Relaxed structures: Bi2S3

In Bi2S3, one Bi atom in 12 (site 2 of 3) was replaced by Mg, Si or Ti. All runs used one cell of 30 atoms, in which the atoms and the lattice relaxed.

Bi2S3 (P-1), relaxed in r2SCAN:
{"group": "P-1", "cell": {"a": 4.05, "b": 8.968, "c": 11.306, "alpha": 85.06, "beta": 90.0, "gamma": 76.97}, "sites": [["Bi", "2i", 0.1513, 0.6977, 0.4661], ["Bi", "2i", 0.1636, 0.6735, 0.0768], ["Bi", "2i", 0.4807, 0.0384, 0.2029], ["S", "1a", 0, 0, 0], ["S", "2i", 0.0323, 0.9354, 0.6467], ["S", "2i", 0.295, 0.4098, 0.3936], ["S", "2i", 0.3225, 0.354, 0.0852], ["S", "2i", 0.3641, 0.2716, 0.7456]]}

Bi2S3 (P-1), relaxed in PBEsol:
{"group": "P-1", "cell": {"a": 4.014, "b": 8.873, "c": 11.127, "alpha": 84.64, "beta": 90.0, "gamma": 76.96}, "sites": [["Bi", "2i", 0.1506, 0.6993, 0.4666], ["Bi", "2i", 0.1643, 0.672, 0.0805], ["Bi", "2i", 0.4804, 0.0392, 0.2012], ["S", "1a", 0, 0, 0], ["S", "2i", 0.0308, 0.9385, 0.6441], ["S", "2i", 0.2944, 0.4108, 0.3893], ["S", "2i", 0.3235, 0.3519, 0.0859], ["S", "2i", 0.3622, 0.2752, 0.7429]]}

Bi2S3 (P-1), relaxed in r2SCAN+D3(BJ):
{"group": "P-1", "cell": {"a": 4.023, "b": 8.915, "c": 11.206, "alpha": 84.94, "beta": 90.0, "gamma": 76.98}, "sites": [["Bi", "2i", 0.1508, 0.6986, 0.4671], ["Bi", "2i", 0.164, 0.6726, 0.0783], ["Bi", "2i", 0.4804, 0.0393, 0.2022], ["S", "1a", 0, 0, 0], ["S", "2i", 0.0321, 0.9356, 0.6457], ["S", "2i", 0.2947, 0.4105, 0.3913], ["S", "2i", 0.3228, 0.3533, 0.0865], ["S", "2i", 0.3632, 0.2731, 0.7447]]}

Mg substituting for Bi (site 2 of 3) in Bi2S3 (P-1), 1 in 12, relaxed in r2SCAN:
30
Lattice="-0.0048 -8.0047 0.0018 8.7455 -1.9961 -0.0567 -1.0906 3.9994 11.1084" pbc="T T T"
S 8.69 -1.989 -0.042
Bi 2.757 -3.985 0.819
Mg 2.751 -8.002 0.904
S 5.462 -7.997 0.934
S 5.543 -4.011 0.921
Bi 8.183 -8.019 2.154
Bi 8.235 -3.966 2.18
S 2.088 -6.167 2.698
S 2.124 -1.842 2.71
S 7.893 -5.998 3.907
S 7.827 -1.984 3.917
S 4.752 -4.002 4.292
S 4.757 -0.002 4.295
Bi 2.189 0.015 5.032
Bi 2.219 -4 5.155
Bi 5.535 -6.009 5.933
Bi 5.529 -1.997 5.946
S 2.959 -5.995 6.739
S 2.953 -2.003 6.736
S -0.132 -4.017 7.129
S -0.12 -0.006 7.181
S 5.583 -4.007 8.211
S 5.581 0.002 8.193
Bi -0.51 -2.021 8.877
Bi -0.519 2.003 8.88
Bi 4.723 -2.04 10.23
Bi 4.794 2.03 10.247
S 2.01 -2.112 10.263
S 2.008 2.112 10.268
S 7.633 -2.006 11.037

Mg substituting for Bi (site 2 of 3) in Bi2S3 (P-1), 1 in 12, relaxed in PBEsol:
30
Lattice="-0.0036 -7.9368 0.0037 8.6441 -1.9804 -0.0805 -1.1105 3.9629 10.9231" pbc="T T T"
S 8.615 -1.974 -0.073
Bi 2.738 -3.964 0.847
Mg 2.723 -7.932 0.925
S 5.413 -7.928 0.91
S 5.496 -3.978 0.901
Bi 8.058 -7.947 2.082
Bi 8.127 -3.934 2.107
S 2.075 -6.09 2.69
S 2.115 -1.848 2.703
S 7.794 -5.944 3.854
S 7.744 -1.965 3.871
S 4.679 -3.971 4.147
S 4.672 -0.006 4.155
Bi 2.151 -3.971 5.042
Bi 2.116 0.011 5.001
Bi 5.465 -5.962 5.789
Bi 5.458 -1.982 5.803
S 2.906 -5.939 6.67
S 2.897 -1.993 6.664
S -0.173 -3.984 6.961
S -0.165 -0.012 7.006
S 5.473 -3.977 8.033
S 5.473 -0.002 8.024
Bi -0.512 -2.012 8.737
Bi -0.521 1.988 8.739
Bi 4.666 -2.022 9.993
Bi 4.709 2.008 10.016
S 1.95 -2.112 10.092
S 1.953 2.105 10.098
S 7.502 -1.989 10.826

Mg substituting for Bi (site 2 of 3) in Bi2S3 (P-1), 1 in 12, relaxed in r2SCAN+D3(BJ):
30
Lattice="-0.0051 -7.9536 0.002 8.6738 -1.983 -0.051 -1.075 3.9734 11.02" pbc="T T T"
S 8.662 -1.976 -0.021
Bi 2.744 -3.971 0.834
Mg 2.705 -7.95 0.894
S 5.409 -7.945 0.946
S 5.503 -3.986 0.937
Bi 8.1 -7.966 2.134
Bi 8.167 -3.941 2.163
S 2.082 -6.114 2.685
S 2.124 -1.84 2.697
S 7.824 -5.959 3.897
S 7.767 -1.97 3.901
S 4.716 -3.976 4.237
S 4.72 -0.003 4.245
Bi 2.158 0.014 5.024
Bi 2.185 -3.976 5.11
Bi 5.504 -5.97 5.869
Bi 5.497 -1.985 5.89
S 2.932 -5.954 6.708
S 2.927 -1.991 6.706
S -0.131 -3.987 7.055
S -0.114 -0.009 7.11
S 5.528 0.001 8.131
S 5.528 -3.982 8.15
Bi -0.487 -2.01 8.815
Bi -0.503 1.993 8.81
Bi 4.708 -2.027 10.135
S 2.002 -2.104 10.167
Bi 4.746 2.02 10.162
S 2.009 2.1 10.171
S 7.571 -1.99 10.949

Si substituting for Bi (site 2 of 3) in Bi2S3 (P-1), 1 in 12, relaxed in r2SCAN (doubtful: the result may have an error that comes from the set-up or the analysis):
30
Lattice="0.1054 -7.9734 -0.2262 9.0175 -2.1047 -0.1028 -1.1598 4.3078 11.2563" pbc="T T T"
Si 3.548 -8.497 0.299
S 5.692 -8.359 0.656
S 5.839 -4.226 0.743
Bi 2.883 -4.014 1.069
Bi 8.339 -4.01 1.832
Bi 8.526 -8.05 2.1
S 2.416 -1.432 2.193
S 1.983 -5.677 3.034
S 7.99 -5.976 3.673
S 8.027 -2.234 3.788
S 4.758 -3.735 4.198
S 4.775 0.238 4.319
Bi 2.231 -3.819 5.319
Bi 2.24 0.207 5.361
Bi 5.862 -5.78 5.558
Bi 5.709 -1.817 5.834
S 3.208 -5.822 6.676
S 3.213 -1.81 6.911
S -0.08 -3.623 7.079
S -0.076 0.408 7.174
S 5.991 -3.776 8.096
S 5.833 0.126 8.182
Bi -0.447 -1.669 8.89
Bi -0.565 2.311 8.982
Bi 5.051 -1.875 10.101
Bi 5.078 2.095 10.128
S 2.105 2.322 10.239
S 7.659 -5.728 10.769
S 1.917 -2.26 10.815
S 7.654 -1.852 10.932

Si substituting for Bi (site 2 of 3) in Bi2S3 (P-1), 1 in 12, relaxed in PBEsol (doubtful: the result may have an error that comes from the set-up or the analysis):
30
Lattice="0.131 -7.9365 -0.2269 8.8419 -2.1247 -0.1556 -1.2174 4.298 11.0373" pbc="T T T"
Si 3.49 -8.459 0.305
S 5.63 -8.336 0.64
S 5.689 -4.239 0.666
Bi 2.872 -4.005 1.067
Bi 8.206 -4.039 1.746
Bi 8.365 -8.064 1.962
S 2.328 -1.425 2.205
S 1.999 -5.728 2.946
S 7.915 -5.985 3.573
S 7.901 -2.276 3.726
S 4.618 -3.731 4.001
S 4.653 0.223 4.155
Bi 2.123 -3.825 5.178
Bi 2.134 0.158 5.238
Bi 5.729 -5.753 5.428
Bi 5.615 -1.821 5.626
S 3.142 -5.818 6.555
S 3.112 -1.849 6.783
S -0.162 -3.578 6.916
S -0.18 0.472 6.995
S 5.801 -3.772 7.865
S 5.59 0.117 7.953
Bi -0.466 -1.616 8.718
Bi -0.653 2.341 8.845
Bi 4.831 -1.899 9.813
Bi 4.883 2.085 9.858
S 1.975 2.325 10.015
S 7.503 -5.675 10.525
S 1.848 -2.216 10.572
S 7.532 -1.856 10.715

Si substituting for Bi (site 2 of 3) in Bi2S3 (P-1), 1 in 12, relaxed in r2SCAN+D3(BJ) (doubtful: the result may have an error that comes from the set-up or the analysis):
30
Lattice="0.1201 -7.9259 -0.254 8.9497 -2.109 -0.1376 -1.1936 4.3267 11.1261" pbc="T T T"
Si 3.532 -8.446 0.274
S 5.666 -8.331 0.63
S 5.789 -4.239 0.696
Bi 2.891 -4.007 1.057
Bi 8.288 -4.027 1.775
Bi 8.446 -8.046 1.994
S 2.372 -1.416 2.185
S 1.966 -5.676 2.959
S 7.946 -5.987 3.594
S 7.971 -2.27 3.745
S 4.691 -3.683 4.056
S 4.706 0.262 4.211
Bi 2.179 -3.768 5.221
Bi 2.185 0.206 5.283
Bi 5.803 -5.72 5.432
Bi 5.666 -1.788 5.693
S 3.178 -5.769 6.565
S 3.174 -1.809 6.828
S -0.099 -3.534 6.961
S -0.116 0.491 7.063
S 5.934 -3.73 7.94
S 5.743 0.161 8.043
Bi -0.442 -1.592 8.774
Bi -0.592 2.362 8.891
Bi 4.96 -1.845 9.918
Bi 4.993 2.116 9.967
S 2.051 2.366 10.096
S 7.591 -5.649 10.596
S 1.895 -2.184 10.654
S 7.592 -1.815 10.776

Ti substituting for Bi (site 2 of 3) in Bi2S3 (P-1), 1 in 12, spin-polarized, relaxed in r2SCAN:
30
Lattice="0.0023 -8.0417 -0.0088 8.6106 -2.0127 0.11 -0.8604 4.0333 11.2308" pbc="T T T"
S 0.152 -8.031 0.083
Ti 2.664 -8.042 0.777
Bi 2.701 -4.038 0.914
S 5.229 -8.041 1.058
S 5.422 -4.036 1.063
Bi 8.076 -8.074 2.344
Bi 8.14 -3.973 2.348
S 2.134 -6.237 2.607
S 2.201 -1.781 2.603
S 7.919 -6.022 4.074
S 7.846 -2.017 4.128
S 4.836 -4.007 4.49
S 4.863 0.002 4.487
Bi 2.265 0.011 5.213
Bi 2.251 -4.022 5.343
Bi 5.666 -6.024 6.057
Bi 5.638 -2.002 6.113
S 3.018 -6.04 6.847
S 2.993 -1.994 6.86
S 0.009 -4.014 7.265
S 0.02 0.009 7.299
S 5.586 0.011 8.448
S 5.593 -4.024 8.468
Bi -0.363 -2.005 8.996
Bi -0.401 2.021 8.984
S 2.175 -2.149 10.405
S 2.205 2.174 10.392
Bi 4.906 -2.041 10.476
Bi 4.866 2.067 10.499
S 7.68 -2.017 11.333

Ti substituting for Bi (site 2 of 3) in Bi2S3 (P-1), 1 in 12, spin-polarized, relaxed in PBEsol:
30
Lattice="-0.0034 -7.9802 -0.0029 8.4887 -1.9913 0.0761 -0.8894 3.9938 11.0468" pbc="T T T"
S 0.182 -7.959 0.083
S 8.426 -6.007 0.079
Ti 2.643 -7.973 0.785
S 5.111 -7.96 1.039
Bi 2.662 -4.006 0.957
S 5.385 -4 1.03
Bi 7.891 -8.006 2.267
Bi 8.023 -3.95 2.254
S 2.1 -6.244 2.561
S 2.216 -1.729 2.579
S 7.805 -5.973 3.985
S 7.734 -2.006 4.052
S 4.755 -3.979 4.346
S 4.784 0 4.354
Bi 2.184 0.006 5.105
Bi 2.189 -3.991 5.224
Bi 5.557 -5.981 5.957
Bi 5.541 -1.99 5.981
S 2.934 -5.991 6.762
S 2.905 -1.984 6.771
S -0.046 -4.003 7.125
S -0.033 0.018 7.155
S 5.442 -4.003 8.276
S 5.423 0.027 8.289
Bi -0.391 -1.995 8.854
Bi -0.412 2.001 8.865
Bi 4.808 -2.018 10.241
S 2.118 2.168 10.248
S 2.082 -2.15 10.259
Bi 4.808 2.03 10.268

Ti substituting for Bi (site 2 of 3) in Bi2S3 (P-1), 1 in 12, spin-polarized, relaxed in r2SCAN+D3(BJ):
30
Lattice="0.0014 -7.9871 -0.0099 8.5574 -1.9981 0.0898 -0.8794 4.0075 11.1347" pbc="T T T"
S 0.147 -7.977 0.072
S 8.495 -6.008 0.084
Ti 2.661 -7.985 0.777
Bi 2.694 -4.006 0.92
S 5.206 -7.985 1.053
S 5.404 -4.011 1.058
Bi 8.005 -8.016 2.299
Bi 8.079 -3.951 2.301
S 2.124 -6.193 2.599
S 2.2 -1.774 2.597
S 7.847 -5.981 4.027
S 7.782 -2.006 4.081
S 4.789 -3.977 4.41
S 4.812 0.005 4.416
Bi 2.218 0.013 5.167
Bi 2.217 -3.991 5.271
Bi 5.611 -5.982 5.989
Bi 5.585 -1.985 6.039
S 2.976 -5.991 6.797
S 2.954 -1.984 6.812
S -0.012 -3.987 7.187
S 0.004 0.014 7.221
S 5.527 -3.997 8.373
S 5.519 0.015 8.36
Bi -0.372 -1.991 8.916
Bi -0.403 2.012 8.914
S 2.139 -2.136 10.303
S 2.172 2.162 10.292
Bi 4.858 -2.024 10.358
Bi 4.834 2.05 10.387
